Monoclinic AuCuCd4Sn4 from first principles

This crystal was built from AuCuPb4Sn4 (C2; itself made from AuSn4 by substitution) by replacing Pb by Cd.

Method
The geometry is from PBE (GPAW, 550 eV cutoff) under symmetry constraints. Values from the machine-learned potential MACE-MPA-0 and PBEsol (VASP) follow a separate relaxation.

Computing times, on virtual CPUs of a shared server
Method | k-points | One run
PBE (GPAW) | 5×5×5 | 3.3 min on 8 CPUs
PBEsol (VASP) | 5×5×5 | not given
rSCAN (GPAW) | 5×5×5 | 8.8 min on 8 CPUs
MACE-MPA-0 | n/a | under 1 s on 1 CPU
One run is the wall time to compute the 10-atom cell from scratch, at fixed geometry with those k-points, plus any analysis of its bands, orbitals and charges, which differs between methods.

The density of states is a broadened average over interpolated bands, and can be 20% or more from the value at the Fermi level itself.

Structure
data_AuCuCd4Sn4
_symmetry_space_group_name_H-M 'C2'
_symmetry_Int_Tables_number 5
_cell_length_a 6.363
_cell_length_b 11.937
_cell_length_c 6.371
_cell_angle_alpha 90
_cell_angle_beta 91.41
_cell_angle_gamma 90
loop_
_atom_site_label
_atom_site_fract_x
_atom_site_fract_y
_atom_site_fract_z
Cu1 0 0.4968 0.5
Sn1 0.3326 0.1284 0.1778
Sn2 0.185 0.1172 0.6649
Au1 0 0.9916 0
Cd1 0.3041 0.3585 0.6806
Cd2 0.1706 0.3614 0.1952

Stability
At 0 K, MACE-MPA-0 finds almost no stiffness against one strain.

Properties
Property | Method and value
Formation energy (eV/atom) | PBE gives 0.002, MACE-MPA-0 gives 0.002, PBEsol gives −0.010
Volume per atom (Å³) | PBE gives 24.19, MACE-MPA-0 gives 24.24, PBEsol gives 22.81
Density of states at E_F (states/eV per atom) | PBE gives 0.45, PBEsol gives 0.43

It has no band gap in PBE.